Relaxed structures: LiAlI4

In LiAlI4, every I atom was replaced by Cl or Br. Each began in the structure of LiAlI4, and the atoms and the lattice relaxed within its symmetry.

LiAlCl4 (P-4m2), unstable to distortion according to a learned potential, relaxed in PBE+D3(BJ) (GPAW):
{"group": "P-4m2", "cell": {"a": 4.078, "c": 7.081}, "sites": [["Al", "1b", 0.5, 0.5, 0], ["Cl", "2g", 0, 0.5, 0.1413], ["Cl", "2g", 0, 0.5, 0.6743], ["Li", "1d", 0, 0, 0.5]]}
